Relaxed structures: Ag

Hydrostatic pressure was applied to Ag. The atoms and the lattice relaxed at each pressure.

Ag (Fm-3m), at 3 GPa, relaxed in PBE (Quantum ESPRESSO):
{"group": "Fm-3m", "cell": {"a": 4.107}, "sites": [["Ag", "4a", 0, 0, 0]]}

Ag (Fm-3m), at 12 GPa, relaxed in PBEsol (VASP):
{"group": "Fm-3m", "cell": {"a": 3.946}, "sites": [["Ag", "4a", 0, 0, 0]]}

Ag (Fm-3m), at 12 GPa, relaxed in PBE (Quantum ESPRESSO):
{"group": "Fm-3m", "cell": {"a": 4.014}, "sites": [["Ag", "4a", 0, 0, 0]]}

Ag (Fm-3m), at 12 GPa, relaxed in r2SCAN (VASP):
{"group": "Fm-3m", "cell": {"a": 3.986}, "sites": [["Ag", "4a", 0, 0, 0]]}
